Relaxed structures from a DFT study of Au on Si's site in Si3N4 (P63/m)

They can include metastable forms and reference structures, such as a clean host or a free molecule. Learned potentials proposed many of the starting structures, and made any amorphous part.

A periodic cell (AuN48Si35, charge +3, atomic moments summing to 1.4 μB), relaxed in DD-RSH-CAM:
84
Lattice="3.8028 -6.5866 5.8122 -7.6055 0 5.8122 -3.8028 -6.5866 -5.8122" pbc="T T T"
N -2.794 -8.755 -2.171
N -6.315 -6.41 -2.113
N -2.375 -4.508 -2.144
Si -3.982 -3.9 -2.087
N -1.107 -11.183 -0.967
Si -3.645 -9.265 -0.756
N -5.197 -8.531 -0.718
N -9.061 -6.697 -0.699
N -1.501 -6.724 -0.739
Si -6.211 -5.412 -0.684
Si -1.559 -4.964 -0.703
N -4.802 -4.393 -0.665
N -1.36 -1.94 -0.738
Au -0.361 -12.023 0.708
N -7.634 -8.745 0.74
N -2.847 -8.747 0.719
Si -6.04 -8.082 0.73
Si -8.994 -7.687 0.735
Si -1.908 -7.393 0.721
N -6.205 -6.358 0.746
N -2.423 -4.588 0.748
N -3.781 -2.155 0.712
Si -2.183 -1.546 0.721
Si -4.013 -3.876 0.772
Si -5.453 -11.624 2.144
Si 1.361 -5.458 2.135
N -3.861 -10.942 2.159
Si -3.642 -9.241 2.198
N -5.201 -8.526 2.178
N -9.073 -6.712 2.183
N -1.488 -6.737 2.181
Si -6.208 -5.413 2.187
Si -1.586 -4.978 2.211
N -4.824 -4.381 2.197
N 0.011 -4.372 2.169
N -7.572 -4.34 2.179
Si 0.222 -2.656 2.177
Si -7.299 -2.636 2.206
N -1.372 -1.943 2.189
Si -2.624 -12.065 2.277
Si -9.129 -4.986 2.264
N -1.051 -11.37 2.522
N 0.006 -8.802 3.513
N -6.225 -11.129 3.601
Si -7.838 -10.489 3.588
N -2.723 -8.791 3.585
Si -6.019 -8.073 3.629
Si 1.605 -8.109 3.605
Si -9.016 -7.721 3.636
Si -1.355 -7.739 3.605
N -6.24 -6.36 3.624
N 1.221 -6.435 3.557
N -2.45 -4.571 3.636
N -3.821 -2.176 3.647
N -7.626 -8.752 3.707
Si -4.045 -3.887 3.65
N -6.531 -2.15 3.663
Si -2.234 -1.541 3.65
Si -5.167 -1.101 3.651
Si 1.232 -5.435 4.942
Si -5.342 -11.564 4.999
N -5.042 -8.46 5.007
N -3.77 -10.929 5.085
Si -3.506 -9.226 5.057
N -1.389 -6.785 5.064
Si -6.225 -5.446 5.082
Si -1.654 -5.062 5.078
N -7.575 -4.364 5.11
N -4.84 -4.412 5.086
N -0.073 -4.374 5.081
Si -7.363 -2.644 5.091
N -6.266 -10.916 6.532
N -2.737 -8.747 6.534
Si -5.748 -8.136 6.524
Si -1.365 -7.712 6.53
N -6.25 -6.474 6.51
N 1.495 -6.318 6.522
N -2.47 -4.601 6.519
Si -4.051 -3.883 6.519
N -6.595 -2.117 6.549
N -6.801 -9.62 6.561
N -4.844 -4.416 7.946
N -5.027 -8.445 8.039
N -1.36 -6.751 7.985

A periodic cell (AuN48Si35, charge +2, atomic moments summing to 0.7 μB), relaxed in DD-RSH-CAM:
84
Lattice="3.8028 -6.5866 5.8122 -7.6055 0 5.8122 -3.8028 -6.5866 -5.8122" pbc="T T T"
N -2.773 -8.778 -2.172
N -6.324 -6.444 -2.093
N -2.382 -4.543 -2.139
Si -4.022 -4.014 -2.101
N -1.072 -11.192 -0.943
N -1.525 -6.716 -0.759
Si -3.571 -9.32 -0.741
N -5.124 -8.553 -0.685
N -9.05 -6.78 -0.711
Si -6.238 -5.458 -0.683
Si -1.576 -4.987 -0.693
N -4.82 -4.457 -0.655
N -1.399 -1.976 -0.74
N 0.099 -8.426 0.4
Si -5.996 -8.098 0.745
Si -8.987 -7.738 0.734
Si -1.435 -7.583 0.683
N -3.808 -2.219 0.709
Si -2.222 -1.546 0.733
N -2.594 -8.917 0.751
N -7.589 -8.76 0.757
N -6.204 -6.383 0.77
N -2.406 -4.586 0.762
Si -4.009 -3.925 0.767
Au -0.414 -10.205 0.983
Si -2.504 -12.145 2.234
Si -5.403 -11.67 2.16
N -3.809 -11.009 2.181
Si -3.579 -9.318 2.214
N -5.134 -8.544 2.182
N -9.032 -6.78 2.189
N -1.428 -6.779 2.178
Si -6.203 -5.423 2.2
Si 1.415 -5.378 2.2
Si -1.572 -5.031 2.205
N -7.589 -4.378 2.203
N -4.81 -4.412 2.206
N 0.017 -4.376 2.201
Si -7.376 -2.664 2.184
Si 0.206 -2.658 2.18
N -1.38 -1.965 2.199
Si -9.142 -5.069 2.285
N -1.014 -11.384 2.426
N -0.029 -8.852 3.511
N -6.209 -11.172 3.616
Si -7.795 -10.487 3.595
N -2.752 -8.811 3.629
Si -5.97 -8.066 3.636
Si 1.576 -8.144 3.603
Si -1.385 -7.764 3.619
Si -9.021 -7.72 3.64
N 1.364 -6.419 3.601
N -2.419 -4.614 3.645
Si -3.999 -3.906 3.639
N -6.597 -2.154 3.636
Si -5.178 -1.157 3.637
N -7.595 -8.749 3.727
N -6.196 -6.357 3.656
N -3.8 -2.203 3.651
Si -2.209 -1.548 3.671
Si -5.372 -11.66 5.028
N -3.809 -10.975 5.113
Si -3.549 -9.271 5.089
N -5.099 -8.513 5.06
N -1.404 -6.822 5.071
Si 1.297 -5.512 5.083
Si -6.193 -5.364 5.082
Si -1.611 -5.094 5.089
N -7.587 -4.362 5.106
N -4.802 -4.367 5.079
N -0.023 -4.421 5.105
Si -7.4 -2.642 5.09
N -2.773 -8.769 6.544
Si -5.828 -7.938 6.486
Si -1.368 -7.754 6.54
N 1.337 -6.426 6.545
N -6.088 -6.271 6.543
N -2.432 -4.63 6.532
Si -3.995 -3.892 6.524
N -6.596 -2.149 6.545
N -6.183 -11.143 6.591
N -5.181 -8.554 7.95
N -1.41 -6.802 7.992
N -4.798 -4.361 7.97

A periodic cell (AuN48Si35, charge +1, atomic moments summing to 1.5 μB), relaxed in DD-RSH-CAM:
84
Lattice="3.8028 -6.5866 5.8122 -7.6055 0 5.8122 -3.8028 -6.5866 -5.8122" pbc="T T T"
N -2.781 -8.765 -2.181
N -2.379 -4.561 -2.155
N -6.337 -6.456 -2.104
Si -4.01 -4.017 -2.111
N -1.104 -11.127 -0.948
N -1.491 -6.733 -0.762
N -1.398 -1.973 -0.75
Si -3.575 -9.315 -0.744
N -5.14 -8.564 -0.701
N -9.049 -6.781 -0.725
Si -6.249 -5.462 -0.698
Si -1.571 -5.003 -0.714
N -4.824 -4.461 -0.669
N 0.093 -8.473 0.423
N -2.65 -8.881 0.737
N -7.598 -8.767 0.742
Si -6.004 -8.104 0.733
Si -8.992 -7.727 0.724
Si -1.445 -7.612 0.68
N -2.407 -4.598 0.746
N -3.809 -2.221 0.699
Si -2.222 -1.545 0.72
N -6.206 -6.388 0.759
Si -4.01 -3.932 0.752
Au -0.376 -10.287 0.947
Si -2.508 -12.148 2.23
Si -5.405 -11.671 2.168
N -3.809 -11.009 2.174
Si -3.585 -9.31 2.194
N -5.144 -8.547 2.175
N -9.025 -6.783 2.183
N -1.428 -6.786 2.168
Si -6.215 -5.426 2.192
Si 1.407 -5.387 2.191
Si -9.173 -5.056 2.217
Si -1.574 -5.041 2.193
N -7.589 -4.386 2.201
N -4.81 -4.423 2.192
N 0.013 -4.376 2.191
Si -7.382 -2.675 2.178
Si 0.203 -2.658 2.176
N -1.388 -1.969 2.188
N -1.005 -11.406 2.428
N -0.026 -8.854 3.509
N -6.213 -11.178 3.616
Si -7.794 -10.489 3.598
N -2.757 -8.812 3.619
Si -5.979 -8.073 3.629
Si 1.573 -8.134 3.595
Si -1.385 -7.768 3.611
Si -9.007 -7.725 3.624
N -6.191 -6.36 3.647
N 1.341 -6.416 3.595
N -2.423 -4.622 3.635
Si -4.004 -3.915 3.628
N -6.592 -2.162 3.629
N -3.807 -2.213 3.635
Si -5.178 -1.154 3.635
N -7.592 -8.753 3.699
Si -2.218 -1.556 3.66
Si -5.41 -11.641 5.075
N -3.81 -10.985 5.094
Si -3.559 -9.283 5.081
N -5.097 -8.498 5.051
N -1.412 -6.826 5.065
Si 1.311 -5.499 5.073
Si -6.199 -5.375 5.077
Si -1.612 -5.096 5.084
N -7.587 -4.363 5.098
N -4.802 -4.381 5.072
N -0.028 -4.422 5.096
Si -7.399 -2.645 5.082
N -2.777 -8.776 6.536
Si -5.836 -7.96 6.488
Si -1.376 -7.759 6.533
N 1.346 -6.422 6.536
N -6.108 -6.286 6.535
N -2.434 -4.633 6.531
Si -4.001 -3.897 6.521
N -6.598 -2.154 6.539
N -6.123 -11.083 6.574
N -5.163 -8.525 7.958
N -1.41 -6.806 7.982
N -4.801 -4.373 7.969

A periodic cell (AuN48Si35, atomic moments summing to 0.8 μB), relaxed in DD-RSH-CAM:
84
Lattice="3.8028 -6.5866 5.8122 -7.6055 0 5.8122 -3.8028 -6.5866 -5.8122" pbc="T T T"
N -2.774 -8.765 -2.173
N -2.379 -4.545 -2.151
N -6.34 -6.459 -2.091
Si -4.018 -4.013 -2.109
N -1.094 -11.117 -0.925
N -1.513 -6.73 -0.76
Si -3.557 -9.306 -0.728
N -5.131 -8.561 -0.692
N -9.046 -6.773 -0.715
Si -6.246 -5.459 -0.688
Si -1.577 -5.012 -0.712
N -4.816 -4.467 -0.656
N -1.389 -1.968 -0.737
N 0.107 -8.422 0.483
N -2.631 -8.871 0.745
N -7.597 -8.765 0.723
Si -6.001 -8.106 0.744
Si -8.988 -7.722 0.733
Si -1.372 -7.62 0.691
N -3.807 -2.217 0.72
Si -2.219 -1.542 0.73
N -6.205 -6.389 0.769
N -2.402 -4.583 0.752
Si -4.008 -3.929 0.761
Au -0.382 -10.254 0.942
Si -2.496 -12.139 2.242
Si -5.4 -11.662 2.181
N -3.805 -11.005 2.182
Si -3.57 -9.303 2.197
N -5.134 -8.546 2.179
N -9.028 -6.771 2.185
N -1.447 -6.773 2.185
Si -6.217 -5.428 2.205
Si 1.408 -5.396 2.197
Si -9.18 -5.04 2.214
Si -1.576 -5.041 2.2
N -7.584 -4.382 2.211
N -4.806 -4.425 2.203
N 0.013 -4.376 2.199
Si -7.384 -2.667 2.187
Si 0.212 -2.66 2.187
N -1.38 -1.967 2.198
N -1.015 -11.395 2.437
N -6.211 -11.173 3.626
Si -7.798 -10.477 3.607
N -0.027 -8.851 3.562
N -7.593 -8.76 3.609
N -2.753 -8.807 3.629
Si -5.993 -8.089 3.638
Si 1.573 -8.14 3.602
Si -1.378 -7.762 3.618
Si -8.988 -7.724 3.628
N 1.334 -6.42 3.604
N -2.417 -4.608 3.647
Si -4.003 -3.913 3.639
N -6.583 -2.164 3.641
N -3.805 -2.211 3.641
Si -5.175 -1.148 3.647
N -6.193 -6.366 3.656
Si -2.214 -1.555 3.671
Si -5.408 -11.626 5.089
N -3.801 -10.981 5.097
Si -3.564 -9.274 5.088
N -5.101 -8.504 5.06
N -1.414 -6.817 5.077
Si 1.329 -5.495 5.079
Si -6.198 -5.385 5.089
Si -1.602 -5.087 5.094
N -7.588 -4.367 5.106
N -4.802 -4.382 5.081
N -0.017 -4.416 5.105
Si -7.395 -2.649 5.09
N -2.769 -8.777 6.545
Si -5.893 -7.988 6.498
Si -1.375 -7.755 6.541
N 1.344 -6.421 6.545
N -6.096 -6.285 6.545
N -2.43 -4.628 6.541
Si -4.002 -3.896 6.532
N -6.593 -2.155 6.548
N -6.124 -11.076 6.572
N -5.152 -8.52 7.972
N -1.412 -6.801 7.993
N -4.801 -4.382 7.978

A periodic cell (AuN48Si35, charge -1), relaxed in DD-RSH-CAM:
84
Lattice="3.8028 -6.5866 5.8122 -7.6055 0 5.8122 -3.8028 -6.5866 -5.8122" pbc="T T T"
N -2.8 -8.74 -2.185
N -2.357 -4.551 -2.159
N -6.36 -6.463 -2.109
Si -4 -4.032 -2.133
N -1.19 -11.009 -0.94
N -1.494 -6.736 -0.765
Si -3.568 -9.303 -0.735
N -5.156 -8.566 -0.712
N -9.036 -6.782 -0.724
Si -6.239 -5.46 -0.708
Si -1.566 -5.023 -0.72
N -4.799 -4.481 -0.67
N -1.392 -1.97 -0.747
N 0.093 -8.452 0.489
N -7.603 -8.771 0.706
N -2.721 -8.792 0.73
Si -6.009 -8.11 0.731
Si -8.989 -7.723 0.728
Si -1.384 -7.647 0.683
N -2.394 -4.589 0.743
Si -3.998 -3.935 0.746
N -3.81 -2.22 0.71
Si -2.226 -1.528 0.713
N -6.201 -6.39 0.755
Au -0.341 -10.291 0.988
Si -2.501 -12.137 2.218
Si -5.411 -11.657 2.187
N -3.811 -10.997 2.17
Si -3.587 -9.286 2.174
N -5.161 -8.555 2.175
N -9.007 -6.782 2.184
N -1.442 -6.78 2.178
Si -6.201 -5.436 2.197
Si 1.412 -5.403 2.19
Si -1.57 -5.053 2.194
Si -9.147 -5.047 2.2
N -7.55 -4.385 2.23
N -4.791 -4.437 2.188
N 0.014 -4.376 2.192
Si -7.384 -2.673 2.181
Si 0.205 -2.657 2.18
N -1.39 -1.966 2.18
N -0.994 -11.452 2.439
N -6.229 -11.186 3.636
Si -7.843 -10.494 3.63
N -0.031 -8.862 3.57
N -7.604 -8.769 3.597
N -2.765 -8.798 3.612
Si -6.012 -8.106 3.634
Si 1.563 -8.142 3.591
Si -1.378 -7.769 3.609
Si -8.99 -7.733 3.624
N -6.183 -6.376 3.649
N 1.316 -6.434 3.587
N -2.42 -4.618 3.637
Si -4.001 -3.92 3.627
N -6.585 -2.159 3.634
N -3.812 -2.219 3.621
Si -5.174 -1.148 3.639
Si -2.225 -1.556 3.654
Si 1.343 -5.455 5.044
Si -5.398 -11.628 5.101
N -3.782 -10.981 5.069
Si -3.568 -9.276 5.074
N -5.11 -8.514 5.055
N -1.427 -6.822 5.069
Si -6.195 -5.395 5.082
Si -1.609 -5.091 5.091
N -7.58 -4.369 5.105
N -4.801 -4.387 5.067
N -0.043 -4.413 5.096
Si -7.399 -2.65 5.082
N -2.772 -8.779 6.536
Si -5.917 -8.005 6.494
Si -1.378 -7.756 6.532
N 1.332 -6.413 6.517
N -6.098 -6.295 6.534
N -2.438 -4.634 6.538
Si -4.006 -3.902 6.525
N -6.599 -2.151 6.539
N -6.052 -11.116 6.58
N -5.152 -8.528 7.966
N -1.416 -6.801 7.984
N -4.802 -4.388 7.956

A periodic cell (AuN48Si35, charge -2, atomic moments summing to 0.8 μB), relaxed in DD-RSH-CAM:
84
Lattice="3.8028 -6.5866 5.8122 -7.6055 0 5.8122 -3.8028 -6.5866 -5.8122" pbc="T T T"
N -2.821 -8.709 -2.181
N -2.378 -4.583 -2.173
Si -4.013 -3.942 -2.153
N -6.282 -6.438 -2.143
N -1.349 -10.92 -1.087
Si -3.583 -9.288 -0.726
N -5.18 -8.564 -0.721
N -8.989 -6.799 -0.742
N -1.451 -6.762 -0.731
Si -6.164 -5.43 -0.738
Si -1.576 -5.045 -0.723
N -4.745 -4.452 -0.653
N -1.377 -1.949 -0.735
Au -0.218 -10.603 0.625
N -7.601 -8.765 0.707
N -2.805 -8.739 0.727
N 0.04 -8.537 0.733
Si -6.007 -8.097 0.73
Si -8.975 -7.71 0.732
Si -1.399 -7.704 0.731
N -6.175 -6.372 0.737
N -2.375 -4.584 0.748
N -3.793 -2.193 0.735
Si -2.214 -1.485 0.719
Si -3.965 -3.913 0.751
Si -2.482 -12.021 2.226
Si -5.438 -11.664 2.175
N -3.872 -10.985 2.154
Si -3.591 -9.282 2.177
N -5.182 -8.555 2.183
N -8.977 -6.8 2.208
N -1.454 -6.766 2.196
Si -6.17 -5.433 2.193
Si 1.415 -5.399 2.183
Si -9.102 -5.063 2.209
Si -1.563 -5.052 2.197
N -4.771 -4.424 2.184
N 0.021 -4.365 2.198
Si -7.38 -2.674 2.189
Si 0.208 -2.645 2.184
N -1.384 -1.957 2.174
N -7.508 -4.384 2.274
N -1.222 -11.029 2.494
N -6.238 -11.22 3.637
Si -7.836 -10.49 3.606
N -7.6 -8.77 3.622
N -2.805 -8.729 3.626
Si -6.011 -8.108 3.645
Si 1.567 -8.124 3.608
Si -1.38 -7.754 3.621
N -6.161 -6.376 3.647
N 1.319 -6.422 3.582
N -2.428 -4.614 3.636
Si -3.998 -3.908 3.623
N -6.581 -2.156 3.643
N -3.803 -2.21 3.613
Si -2.219 -1.534 3.643
Si -5.17 -1.156 3.632
N -0.01 -8.801 3.656
Si -8.988 -7.743 3.651
N -3.713 -10.97 5.002
Si 1.28 -5.439 5.028
Si -5.31 -11.645 5.076
Si -3.581 -9.261 5.073
N -5.152 -8.539 5.086
N -1.428 -6.809 5.085
Si -6.203 -5.405 5.085
Si -1.636 -5.087 5.095
N -7.586 -4.369 5.109
N -4.814 -4.377 5.055
N -0.09 -4.4 5.101
Si -7.396 -2.649 5.091
N -2.777 -8.775 6.538
Si -5.983 -8.051 6.538
Si -1.379 -7.756 6.535
N 1.377 -6.361 6.527
N -6.113 -6.315 6.534
N -2.47 -4.644 6.53
Si -4.016 -3.891 6.506
N -6.589 -2.14 6.543
N -5.866 -11.191 6.556
N -4.797 -4.381 7.928
N -5.145 -8.534 7.992
N -1.422 -6.806 7.983

A periodic cell (AuN48Si35, charge -3), relaxed in DD-RSH-CAM:
84
Lattice="3.8028 -6.5866 5.8122 -7.6055 0 5.8122 -3.8028 -6.5866 -5.8122" pbc="T T T"
N -2.849 -8.67 -2.196
N -6.265 -6.433 -2.152
N -2.374 -4.579 -2.171
N -1.496 -10.771 -1.107
Si -3.539 -9.319 -0.729
N -5.169 -8.571 -0.723
N -8.985 -6.796 -0.741
N -1.462 -6.767 -0.723
Si -6.163 -5.423 -0.748
Si -1.578 -5.055 -0.717
N -4.733 -4.456 -0.67
N -1.378 -1.946 -0.73
Au -0.169 -10.99 0.457
N -7.592 -8.755 0.703
N -2.811 -8.739 0.73
Si -5.993 -8.093 0.725
Si -8.97 -7.703 0.735
Si -1.361 -7.743 0.739
N -6.167 -6.363 0.736
N -2.37 -4.577 0.75
Si -3.962 -3.917 0.74
N -3.8 -2.198 0.733
Si -2.224 -1.486 0.718
N 0.039 -8.556 0.768
Si -2.47 -12.007 2.217
Si -5.441 -11.665 2.168
N -3.875 -10.988 2.15
Si -3.585 -9.285 2.172
N -5.181 -8.551 2.186
N -8.964 -6.798 2.215
N -1.48 -6.77 2.203
Si -6.16 -5.429 2.196
Si -9.082 -5.061 2.224
Si -1.566 -5.062 2.201
N -4.761 -4.421 2.179
N 0.021 -4.367 2.203
Si -7.386 -2.67 2.194
Si 0.204 -2.641 2.181
N -1.391 -1.959 2.167
N -7.49 -4.38 2.301
N -1.219 -10.991 2.445
N -6.24 -11.217 3.623
Si -0.209 -10.521 3.627
N -7.596 -8.753 3.63
N -2.811 -8.733 3.63
Si 1.569 -8.119 3.607
Si -1.388 -7.76 3.617
N 1.345 -6.412 3.595
N -2.438 -4.614 3.636
Si -3.999 -3.895 3.621
N -6.581 -2.152 3.647
N -3.799 -2.2 3.607
Si -2.207 -1.531 3.646
Si -5.169 -1.151 3.635
Si -7.842 -10.469 3.661
N -0.008 -8.795 3.674
Si -6.008 -8.101 3.653
Si -8.992 -7.739 3.658
N -6.144 -6.367 3.652
N -3.712 -10.967 4.987
Si 1.267 -5.424 5.037
Si -5.327 -11.637 5.081
Si -3.591 -9.26 5.076
N -5.154 -8.533 5.092
N -1.45 -6.819 5.086
Si -6.189 -5.4 5.096
Si -1.662 -5.098 5.095
N -7.586 -4.373 5.12
N -0.128 -4.413 5.111
N -4.819 -4.347 5.055
Si -7.397 -2.65 5.092
N -2.779 -8.784 6.543
Si -6.027 -8.064 6.547
Si -1.385 -7.761 6.535
N 1.332 -6.369 6.528
N -6.052 -6.298 6.54
N -2.49 -4.658 6.531
Si -4.022 -3.877 6.521
N -6.59 -2.134 6.542
N -5.79 -11.159 6.579
N -5.139 -8.524 8
N -1.43 -6.809 7.981
Si -6.171 -5.388 8.002
N -4.798 -4.347 7.951

A periodic cell (AuN48Si35, charge -1, atomic moments summing to 1.6 μB), relaxed in DD-RSH-CAM:
84
Lattice="3.8028 -6.5866 5.8122 -7.6055 0 5.8122 -3.8028 -6.5866 -5.8122" pbc="T T T"
N -2.803 -8.752 -2.177
N -2.385 -4.589 -2.163
N -6.297 -6.448 -2.129
Si -3.999 -3.946 -2.092
N -1.167 -11.075 -1.074
Si -3.593 -9.292 -0.73
N -5.176 -8.572 -0.715
N -9.016 -6.812 -0.743
N -1.459 -6.775 -0.734
Si -6.191 -5.446 -0.717
Si -1.573 -5.054 -0.718
N -1.376 -1.96 -0.736
N -4.769 -4.46 -0.63
Au -0.391 -10.624 0.728
N -7.603 -8.781 0.706
N -2.786 -8.782 0.728
N 0.021 -8.554 0.734
Si -6.014 -8.109 0.732
Si -8.985 -7.734 0.727
Si -1.419 -7.699 0.73
N -6.194 -6.388 0.744
N -2.383 -4.595 0.748
N -3.793 -2.204 0.739
Si -2.207 -1.512 0.725
Si -3.978 -3.924 0.771
Si -2.481 -12.059 2.24
Si -5.411 -11.673 2.161
N -3.837 -10.996 2.159
Si -3.597 -9.288 2.185
N -5.178 -8.563 2.181
N -9.008 -6.809 2.198
N -1.471 -6.779 2.195
Si -6.196 -5.444 2.191
Si 1.408 -5.424 2.17
Si -9.153 -5.077 2.2
Si -1.568 -5.061 2.198
N -7.56 -4.403 2.219
N -4.789 -4.438 2.196
N 0.02 -4.387 2.189
Si -7.389 -2.689 2.182
Si 0.211 -2.669 2.181
N -1.377 -1.965 2.185
N -1.147 -11.11 2.525
Si -7.806 -10.509 3.55
N -6.212 -11.209 3.611
N -7.601 -8.788 3.62
N -2.798 -8.759 3.63
Si -6.013 -8.115 3.64
Si 1.569 -8.139 3.608
Si -8.99 -7.756 3.644
Si -1.384 -7.761 3.625
N -6.185 -6.388 3.642
N 1.307 -6.44 3.574
N -2.416 -4.612 3.639
Si -3.999 -3.927 3.628
N -6.585 -2.179 3.632
N -3.807 -2.225 3.617
Si -2.223 -1.551 3.65
Si -5.176 -1.173 3.627
N -0.014 -8.815 3.657
N -3.758 -10.989 5.048
Si 1.324 -5.469 5.018
Si -5.352 -11.667 5.059
Si -3.588 -9.276 5.079
N -5.16 -8.555 5.082
N -1.419 -6.815 5.085
Si -6.206 -5.424 5.081
Si -1.605 -5.09 5.086
N -7.587 -4.387 5.1
N -4.811 -4.407 5.055
N -0.036 -4.412 5.089
Si -7.396 -2.667 5.084
N -6.016 -11.195 6.536
N -2.781 -8.783 6.537
Si -5.982 -8.078 6.535
Si -1.38 -7.765 6.534
N 1.402 -6.373 6.534
N -6.141 -6.349 6.526
N -2.439 -4.637 6.522
Si -4.006 -3.91 6.492
N -6.594 -2.162 6.539
N -4.8 -4.407 7.906
N -5.157 -8.558 7.988
N -1.415 -6.813 7.981

A periodic cell (AuN48Si35, charge +1), relaxed in DD-RSH-CAM:
84
Lattice="3.8028 -6.5866 5.8122 -7.6055 0 5.8122 -3.8028 -6.5866 -5.8122" pbc="T T T"
N -2.764 -8.779 -2.172
N -2.396 -4.554 -2.157
N -6.311 -6.447 -2.104
Si -4.026 -3.998 -2.134
N -1.036 -11.219 -0.844
N -1.495 -6.733 -0.755
Si -3.564 -9.31 -0.738
N -5.127 -8.559 -0.69
N -9.047 -6.769 -0.714
Si -6.244 -5.459 -0.693
Si -1.579 -5.004 -0.716
N -4.82 -4.463 -0.682
N -1.391 -1.975 -0.733
N 0.122 -8.429 0.553
N -2.602 -8.896 0.74
N -7.598 -8.763 0.744
Si -6.001 -8.104 0.743
Si -8.99 -7.721 0.733
Si -1.395 -7.597 0.7
N -2.41 -4.593 0.748
N -3.813 -2.225 0.718
Si -2.224 -1.56 0.735
Au -0.428 -10.22 0.815
N -6.207 -6.387 0.763
Si -4.016 -3.934 0.751
Si -2.503 -12.14 2.229
Si -5.405 -11.668 2.173
N -3.809 -11.008 2.179
Si -3.57 -9.312 2.206
N -5.129 -8.544 2.178
N -9.04 -6.767 2.185
N -1.437 -6.77 2.189
Si -6.222 -5.427 2.2
Si 1.401 -5.392 2.203
Si -9.195 -5.035 2.212
Si -1.579 -5.031 2.201
N -7.6 -4.384 2.2
N -4.814 -4.422 2.2
N 0.011 -4.376 2.198
Si -7.377 -2.671 2.189
Si 0.213 -2.661 2.183
N -1.379 -1.974 2.2
N -1.022 -11.35 2.357
N -6.207 -11.174 3.624
Si -7.788 -10.495 3.626
N -2.751 -8.809 3.631
N -0.024 -8.846 3.554
Si -5.985 -8.082 3.636
Si 1.578 -8.142 3.611
Si -1.378 -7.763 3.625
Si -8.993 -7.724 3.626
N 1.338 -6.418 3.61
N -2.421 -4.608 3.646
Si -4.007 -3.908 3.64
N -6.582 -2.167 3.642
N -3.802 -2.204 3.648
Si -5.177 -1.149 3.648
N -7.593 -8.767 3.667
N -6.2 -6.364 3.654
Si -2.209 -1.553 3.669
Si -5.404 -11.629 5.078
N -3.806 -10.983 5.098
Si -3.56 -9.275 5.091
N -5.096 -8.494 5.061
N -1.409 -6.817 5.078
Si 1.306 -5.528 5.096
Si -6.2 -5.378 5.085
Si -1.607 -5.088 5.093
N -7.591 -4.366 5.102
N -4.804 -4.377 5.088
N -0.01 -4.42 5.106
Si -7.394 -2.648 5.092
N -2.771 -8.776 6.545
Si -5.835 -7.961 6.506
Si -1.373 -7.755 6.544
N -6.094 -6.278 6.548
N -2.434 -4.626 6.54
Si -4.005 -3.894 6.543
N -6.589 -2.157 6.548
N -6.132 -11.009 6.554
N 1.325 -6.441 6.553
N -5.144 -8.512 7.981
N -1.412 -6.802 7.996
N -4.804 -4.383 8.004

A periodic cell (AuN48Si35, charge +3), relaxed in DD-RSH-CAM:
84
Lattice="3.8028 -6.5866 5.8122 -7.6055 0 5.8122 -3.8028 -6.5866 -5.8122" pbc="T T T"
N -2.785 -8.79 -2.178
Si -1.517 -7.652 -2.157
N -2.388 -4.533 -2.163
N -6.304 -6.45 -2.107
Si -4.021 -4.031 -2.121
N -1.041 -11.152 -0.771
N -1.598 -6.672 -0.771
N -1.414 -1.986 -0.767
Si -3.599 -9.333 -0.743
N -5.152 -8.574 -0.688
N -9.041 -6.794 -0.717
Si -6.234 -5.467 -0.697
Si -1.595 -4.949 -0.708
N -4.823 -4.451 -0.675
Si -1.471 -7.608 0.606
N -2.645 -8.897 0.73
Si -6.01 -8.096 0.745
Si -9.002 -7.741 0.734
N -3.809 -2.225 0.671
Si -2.224 -1.563 0.719
N -7.599 -8.77 0.847
N -6.204 -6.384 0.762
N -2.412 -4.57 0.755
Si -4.018 -3.926 0.76
Au -0.402 -10.224 0.919
N -1.38 -6.809 2.107
Si -2.503 -12.152 2.229
N -3.81 -11.018 2.176
Si -3.583 -9.329 2.197
N -5.154 -8.549 2.192
N -9.031 -6.785 2.196
Si -6.217 -5.409 2.185
Si 1.395 -5.387 2.212
Si -9.177 -5.046 2.235
Si -1.576 -5.048 2.179
N -7.605 -4.379 2.192
N -4.817 -4.414 2.202
N 0.01 -4.383 2.195
Si -7.384 -2.664 2.16
Si 0.192 -2.669 2.165
N -1.391 -1.982 2.19
N -1.005 -11.368 2.384
N -0.02 -8.876 3.349
N -6.205 -11.18 3.627
N -2.736 -8.829 3.599
Si 1.599 -8.132 3.565
Si -1.389 -7.771 3.561
N 1.38 -6.405 3.625
N -2.426 -4.655 3.63
Si -4.003 -3.928 3.646
N -6.608 -2.154 3.617
Si -5.181 -1.167 3.631
Si -7.781 -10.559 3.692
Si -5.867 -7.998 3.654
N -6.196 -6.333 3.652
N -3.806 -2.222 3.661
Si -2.219 -1.56 3.66
N -7.585 -8.695 4.174
N -5.013 -8.456 5.039
N -1.388 -6.848 5.032
Si -5.381 -11.664 5.066
N -3.803 -10.988 5.09
Si -3.508 -9.29 5.075
Si 1.304 -5.526 5.122
Si -6.214 -5.354 5.095
Si -1.612 -5.118 5.075
N -7.599 -4.354 5.096
N -4.805 -4.38 5.111
N -0.019 -4.438 5.098
Si -7.406 -2.636 5.072
N -7.555 -8.552 5.694
Si -5.836 -7.965 6.424
N -2.753 -8.792 6.533
Si -1.365 -7.763 6.519
N -6.163 -6.307 6.55
N -2.434 -4.651 6.532
N -6.606 -2.157 6.536
N -6.101 -11.026 6.561
N 1.332 -6.445 6.557
Si -3.992 -3.904 6.561
N -5.185 -8.524 7.906
N -1.402 -6.815 7.979
Si -1.597 -5.101 7.971
N -4.797 -4.352 8.046
